Relaxed structures: Hf4CN3

In Hf4CN3, every N atom was replaced by B, O or F. Each began in the structure of Hf4CN3, and the atoms and the lattice relaxed within its symmetry.

Hf4CN3 (Pm-3m), relaxed in r2SCAN (our DFT code):
{"group": "Pm-3m", "cell": {"a": 4.554}, "sites": [["C", "1b", 0.5, 0.5, 0.5], ["Hf", "1a", 0, 0, 0], ["Hf", "3c", 0, 0.5, 0.5], ["N", "3d", 0, 0, 0.5]]}

Hf4CN3 (Pm-3m), relaxed in MS0 (VASP):
{"group": "Pm-3m", "cell": {"a": 4.53}, "sites": [["C", "1b", 0.5, 0.5, 0.5], ["Hf", "1a", 0, 0, 0], ["Hf", "3c", 0, 0.5, 0.5], ["N", "3d", 0, 0, 0.5]]}

Hf4CN3 (Pm-3m), relaxed in HSE06 (our DFT code):
{"group": "Pm-3m", "cell": {"a": 4.551}, "sites": [["C", "1b", 0.5, 0.5, 0.5], ["Hf", "1a", 0, 0, 0], ["Hf", "3c", 0, 0.5, 0.5], ["N", "3d", 0, 0, 0.5]]}

Hf4CB3 (Pm-3m), relaxed in PBEsol (our DFT code):
{"group": "Pm-3m", "cell": {"a": 4.736}, "sites": [["B", "3d", 0, 0, 0.5], ["C", "1b", 0.5, 0.5, 0.5], ["Hf", "1a", 0, 0, 0], ["Hf", "3c", 0, 0.5, 0.5]]}

Hf4CB3 (Pm-3m), relaxed in LDA (Quantum ESPRESSO):
{"group": "Pm-3m", "cell": {"a": 4.706}, "sites": [["B", "3d", 0, 0, 0.5], ["C", "1b", 0.5, 0.5, 0.5], ["Hf", "1a", 0, 0, 0], ["Hf", "3c", 0, 0.5, 0.5]]}

Hf4CB3 (Pm-3m), relaxed in MS0 (VASP):
{"group": "Pm-3m", "cell": {"a": 4.753}, "sites": [["B", "3d", 0, 0, 0.5], ["C", "1b", 0.5, 0.5, 0.5], ["Hf", "1a", 0, 0, 0], ["Hf", "3c", 0, 0.5, 0.5]]}

Hf4CB3 (Pm-3m), relaxed in HSE06 (our DFT code):
{"group": "Pm-3m", "cell": {"a": 4.777}, "sites": [["B", "3d", 0, 0, 0.5], ["C", "1b", 0.5, 0.5, 0.5], ["Hf", "1a", 0, 0, 0], ["Hf", "3c", 0, 0.5, 0.5]]}

Hf4CO3 (Pm-3m), unstable to distortion according to a learned potential, relaxed in LDA (Quantum ESPRESSO):
{"group": "Pm-3m", "cell": {"a": 4.487}, "sites": [["C", "1b", 0.5, 0.5, 0.5], ["Hf", "1a", 0, 0, 0], ["Hf", "3c", 0, 0.5, 0.5], ["O", "3d", 0, 0, 0.5]]}

Hf4CO3 (Pm-3m), unstable to distortion according to a learned potential, relaxed in r2SCAN (our DFT code):
{"group": "Pm-3m", "cell": {"a": 4.561}, "sites": [["C", "1b", 0.5, 0.5, 0.5], ["Hf", "1a", 0, 0, 0], ["Hf", "3c", 0, 0.5, 0.5], ["O", "3d", 0, 0, 0.5]]}

Hf4CO3 (Pm-3m), unstable to distortion according to a learned potential, relaxed in MS0 (VASP):
{"group": "Pm-3m", "cell": {"a": 4.535}, "sites": [["C", "1b", 0.5, 0.5, 0.5], ["Hf", "1a", 0, 0, 0], ["Hf", "3c", 0, 0.5, 0.5], ["O", "3d", 0, 0, 0.5]]}

Hf4CO3 (Pm-3m), unstable to distortion according to a learned potential, relaxed in HSE06 (our DFT code):
{"group": "Pm-3m", "cell": {"a": 4.555}, "sites": [["C", "1b", 0.5, 0.5, 0.5], ["Hf", "1a", 0, 0, 0], ["Hf", "3c", 0, 0.5, 0.5], ["O", "3d", 0, 0, 0.5]]}

Hf4CF3 (Pm-3m), unstable to distortion according to a learned potential, relaxed in LDA (Quantum ESPRESSO):
{"group": "Pm-3m", "cell": {"a": 4.669}, "sites": [["C", "1b", 0.5, 0.5, 0.5], ["F", "3d", 0, 0, 0.5], ["Hf", "1a", 0, 0, 0], ["Hf", "3c", 0, 0.5, 0.5]]}

Hf4CF3 (Pm-3m), unstable to distortion according to a learned potential, relaxed in r2SCAN (our DFT code):
{"group": "Pm-3m", "cell": {"a": 4.759}, "sites": [["C", "1b", 0.5, 0.5, 0.5], ["F", "3d", 0, 0, 0.5], ["Hf", "1a", 0, 0, 0], ["Hf", "3c", 0, 0.5, 0.5]]}

Hf4CF3 (Pm-3m), unstable to distortion according to a learned potential, relaxed in MS0 (VASP):
{"group": "Pm-3m", "cell": {"a": 4.731}, "sites": [["C", "1b", 0.5, 0.5, 0.5], ["F", "3d", 0, 0, 0.5], ["Hf", "1a", 0, 0, 0], ["Hf", "3c", 0, 0.5, 0.5]]}

Hf4CF3 (Pm-3m), unstable to distortion according to a learned potential, relaxed in HSE06 (our DFT code):
{"group": "Pm-3m", "cell": {"a": 4.764}, "sites": [["C", "1b", 0.5, 0.5, 0.5], ["F", "3d", 0, 0, 0.5], ["Hf", "1a", 0, 0, 0], ["Hf", "3c", 0, 0.5, 0.5]]}

Hf4CF3 (Pm-3m), held on the lattice of Hf4CN3, relaxed in PBEsol (our DFT code):
{"group": "Pm-3m", "cell": {"a": 4.528}, "sites": [["C", "1b", 0.5, 0.5, 0.5], ["F", "3d", 0, 0, 0.5], ["Hf", "1a", 0, 0, 0], ["Hf", "3c", 0, 0.5, 0.5]]}

Hf4CF3 (Pm-3m), held on the lattice of Hf4CN3, relaxed in LDA (Quantum ESPRESSO):
{"group": "Pm-3m", "cell": {"a": 4.494}, "sites": [["C", "1b", 0.5, 0.5, 0.5], ["F", "3d", 0, 0, 0.5], ["Hf", "1a", 0, 0, 0], ["Hf", "3c", 0, 0.5, 0.5]]}

Hf4CF3 (Pm-3m), held on the lattice of Hf4CN3, relaxed in r2SCAN (our DFT code):
{"group": "Pm-3m", "cell": {"a": 4.554}, "sites": [["C", "1b", 0.5, 0.5, 0.5], ["F", "3d", 0, 0, 0.5], ["Hf", "1a", 0, 0, 0], ["Hf", "3c", 0, 0.5, 0.5]]}

Hf4CF3 (Pm-3m), held on the lattice of Hf4CN3, relaxed in MS0 (VASP):
{"group": "Pm-3m", "cell": {"a": 4.53}, "sites": [["C", "1b", 0.5, 0.5, 0.5], ["F", "3d", 0, 0, 0.5], ["Hf", "1a", 0, 0, 0], ["Hf", "3c", 0, 0.5, 0.5]]}

Hf4CF3 (Pm-3m), held on the lattice of Hf4CN3, relaxed in HSE06 (our DFT code):
{"group": "Pm-3m", "cell": {"a": 4.551}, "sites": [["C", "1b", 0.5, 0.5, 0.5], ["F", "3d", 0, 0, 0.5], ["Hf", "1a", 0, 0, 0], ["Hf", "3c", 0, 0.5, 0.5]]}
